Relaxed structures: Hf5ZrC6

One point defect at a time was put into Hf5ZrC6: C vacancy (next to 4 Hf and 2 Zr); Hf vacancy (site 1 of 3). The perfect cell has 24 atoms. Its lattice was held, and the atoms relaxed.

Hf5ZrC6 (C2/m), relaxed in PBEsol (VASP):
{"group": "C2/m", "cell": {"a": 16.959, "b": 3.265, "c": 5.652, "beta": 109.46}, "sites": [["C", "4i", 0.0838, 0.5, 0.2487], ["C", "4i", 0.0844, 0, 0.7529], ["C", "4i", 0.2499, 0.5, 0.7496], ["Hf", "2a", 0, 0, 0], ["Hf", "4i", 0.1669, 0, 0.5], ["Hf", "4i", 0.1671, 0.5, 0.0006], ["Zr", "2d", 0, 0.5, 0.5]]}

A neutral C vacancy (next to 4 Hf and 2 Zr) in Hf5ZrC6 (C2/m), 24-atom cell, relaxed in PBEsol (VASP):
23
Lattice="-1.8834 3.2653 5.3288 1.8834 3.2653 -5.3288 -8.4797 1.6327 -0.0015" pbc="T T T"
C -0.009 3.27 -3.995
Hf -4.642 4.896 -2.704
Hf -1.859 3.257 -2.65
C -0.951 1.644 -1.329
C -3.787 3.277 -1.33
C -0.94 4.887 -1.331
C -3.777 6.519 -1.332
Hf -8.463 1.633 0.004
Hf -2.826 1.623 -0.016
Hf -5.612 3.223 0.039
Hf -0.067 3.268 0.038
Hf -2.86 4.906 -0.017
Hf -5.615 6.574 0.041
C -4.736 1.635 1.321
C -7.526 3.266 1.321
C -1.868 3.263 1.332
C -4.717 4.893 1.314
C -7.526 6.529 1.321
Zr -0.974 1.67 2.631
Zr -0.972 4.859 2.628
Hf -3.774 3.275 2.68
Hf -6.607 4.898 2.657
C -8.467 4.898 4.009

A neutral Hf vacancy (site 1 of 3) in Hf5ZrC6 (C2/m), 24-atom cell, relaxed in PBEsol (VASP):
23
Lattice="-1.8834 3.2653 5.3288 1.8834 3.2653 -5.3288 -8.4797 1.6327 -0.0015" pbc="T T T"
C -0.098 3.265 -3.963
Zr 0.942 1.633 -2.664
Hf -1.909 3.27 -2.675
Hf -4.74 4.902 -2.702
C -0.994 1.692 -1.374
C -0.999 4.836 -1.377
C -3.772 3.269 -1.33
C -6.597 4.899 -1.324
C -3.747 6.529 -1.326
Hf -2.792 1.613 0.004
Hf -5.673 3.247 0.004
Hf 0 3.265 0
Hf -2.807 4.916 -0.005
Hf -5.687 6.55 -0.005
C -4.733 1.635 1.325
C -1.882 3.265 1.322
C -4.707 4.895 1.329
C -7.481 3.327 1.375
C -7.485 6.472 1.372
Zr -0.942 1.633 2.664
Hf -3.74 3.262 2.7
Hf -6.57 4.893 2.673
C -8.382 4.899 3.962
